Trigonal Fe9Al2Ga from first principles

This crystal was derived from Fe3Ga (Pm-3m) by replacing 66.7% of the Ga by Al in an ordered pattern.

How was it computed?
We optimised the atoms and lattice with plane-wave r2SCAN in our DFT code, keeping the symmetry. For comparison we relaxed it with the hybrid HSE03 (our DFT code) and PBEsol (our DFT code).

Computing times, on virtual CPUs of a shared AMD EPYC server
Method | k-points | One run
r2SCAN (our DFT code) | 7×7×5 | 1.8 min on 1 CPU
PBEsol (our DFT code) | 7×7×5 | 77 s on 1 CPU
mBEEF (VASP) | 7×7×5 | not given
HSE03 (our DFT code) | 7×7×5 | 2.5 min on 16 CPUs
PBEsol+DMFT (w2dynamics) | 8×8×6 | not given
One run is the wall time to compute the 12-atom cell from scratch, at fixed geometry with those k-points, plus any analysis of its bands, orbitals and charges, which differs between methods. DMFT's k-points and times are for primitive cells, which can have fewer atoms, and one run covers its bands and all the iterations of its loop.

r2SCAN tends to overstate a metal's moments. HSE03 tends to make a metal's bands too wide and its moments too large, so a GGA is often nearer to measurement. HSE03 is the screened hybrid HSE with about the range that was first printed for it, which is shorter than HSE06's. The density of states is a broadened average over interpolated bands, and can be 20% or more from the value at the Fermi level itself. Bulk Fe9Al2Ga was computed with parallel spins. At its relaxed geometry under PBEsol, the lower of two antiparallel starts ends about 75 meV per magnetic atom higher, and no other order was tried.

Where are the atoms?
data_Fe9Al2Ga
_symmetry_space_group_name_H-M 'P-3m1'
_symmetry_Int_Tables_number 164
_cell_length_a 5.152
_cell_length_b 5.152
_cell_length_c 6.309
_cell_angle_alpha 90
_cell_angle_beta 90
_cell_angle_gamma 120
loop_
_atom_site_label
_atom_site_fract_x
_atom_site_fract_y
_atom_site_fract_z
Fe1 0.1667 0.3334 0.3332
Fe2 0 0.5 0
Al1 0.6667 0.3333 0.3348
Ga1 0 0 0

What does the calculation predict?
Property | r2SCAN | HSE03 | PBEsol
Formation energy (eV/atom) | −0.159 | n/a | −0.162
Spin moment per atom (μB) | 1.80 | 2.10 | 1.70
Volume per atom (Å³) | 12.08 | 12.95 | 11.66
Bulk modulus (GPa) | 169 | n/a | 183
Density of states within 0.4 eV of E_F (states/eV per atom) | 0.45 | 0.51 | 0.71
Shear modulus (GPa) | 45 | n/a | 60

It has no band gap in r2SCAN, and the states at the Fermi level are mainly Fe d. It has none in HSE03 either. Dynamical mean-field theory (PBEsol+DMFT in w2dynamics; U = 6.6 eV and J = 0.82 eV on Fe d) describes the paramagnet at 600 K. Such results depend on U and J. The paramagnet is a bad metal, in which d electrons of Fe scatter too strongly to form quasiparticles, so it has no mass enhancement. It has unscreened d moments of up to 1.7 μB.

What is known of its stability?
At 0 K, PBEsol finds no imaginary vibration at the zone centre.